Relaxed structures: Lu2WMo

Biaxial strain was applied to Lu2WMo in the (100) plane. Positive strain is tensile. The atoms and the rest of the lattice relaxed, so that the only stress is the imposed one.

Lu2WMo (P4mm), -1% biaxial strain in the (100) plane, relaxed in r2SCAN (VASP):
{"group": "Pmm2", "cell": {"a": 3.248, "b": 3.294, "c": 7.931}, "sites": [["Lu", "1a", 0, 0, 0.0042], ["Lu", "1d", 0.5, 0.5, 0.6515], ["Mo", "1d", 0.5, 0.5, 0.2396], ["W", "1a", 0, 0, 0.4096]]}

Lu2WMo (P4mm), -1% biaxial strain in the (100) plane, relaxed in PBEsol (GPAW):
{"group": "Pmm2", "cell": {"a": 3.207, "b": 3.254, "c": 7.827}, "sites": [["Lu", "1a", 0, 0, 0.0014], ["Lu", "1d", 0.5, 0.5, 0.654], ["Mo", "1d", 0.5, 0.5, 0.2383], ["W", "1a", 0, 0, 0.4112]]}

Lu2WMo (P4mm), -2% biaxial strain in the (100) plane, relaxed in r2SCAN (VASP):
{"group": "Pmm2", "cell": {"a": 3.215, "b": 3.309, "c": 7.851}, "sites": [["Lu", "1a", 0, 0, 0.0022], ["Lu", "1d", 0.5, 0.5, 0.6535], ["Mo", "1d", 0.5, 0.5, 0.2386], ["W", "1a", 0, 0, 0.4106]]}

Lu2WMo (P4mm), -2% biaxial strain in the (100) plane, relaxed in PBEsol (GPAW):
{"group": "Pmm2", "cell": {"a": 3.175, "b": 3.271, "c": 7.748}, "sites": [["Lu", "1a", 0, 0, 0.9994], ["Lu", "1d", 0.5, 0.5, 0.6561], ["Mo", "1d", 0.5, 0.5, 0.2373], ["W", "1a", 0, 0, 0.4121]]}

Lu2WMo (P4mm), -3% biaxial strain in the (100) plane, relaxed in r2SCAN (VASP):
{"group": "Pmm2", "cell": {"a": 3.182, "b": 3.326, "c": 7.771}, "sites": [["Lu", "1a", 0, 0, 0.0004], ["Lu", "1d", 0.5, 0.5, 0.6556], ["Mo", "1d", 0.5, 0.5, 0.2376], ["W", "1a", 0, 0, 0.4114]]}

Lu2WMo (P4mm), -3% biaxial strain in the (100) plane, relaxed in PBEsol (GPAW):
{"group": "Pmm2", "cell": {"a": 3.143, "b": 3.29, "c": 7.669}, "sites": [["Lu", "1a", 0, 0, 0.9974], ["Lu", "1d", 0.5, 0.5, 0.6582], ["Mo", "1d", 0.5, 0.5, 0.2363], ["W", "1a", 0, 0, 0.413]]}

Lu2WMo (P4mm), -3% biaxial strain in the (100) plane, other dimensions held, relaxed in r2SCAN (VASP):
{"group": "Pmm2", "cell": {"a": 3.182, "b": 3.281, "c": 7.771}, "sites": [["Lu", "1a", 0, 0, 0.9997], ["Lu", "1d", 0.5, 0.5, 0.6564], ["Mo", "1d", 0.5, 0.5, 0.2371], ["W", "1a", 0, 0, 0.4117]]}

Lu2WMo (P4mm), -3% biaxial strain in the (100) plane, other dimensions held, relaxed in PBEsol (GPAW):
{"group": "Pmm2", "cell": {"a": 3.143, "b": 3.24, "c": 7.669}, "sites": [["Lu", "1a", 0, 0, 0.9966], ["Lu", "1d", 0.5, 0.5, 0.6591], ["Mo", "1d", 0.5, 0.5, 0.2357], ["W", "1a", 0, 0, 0.4134]]}
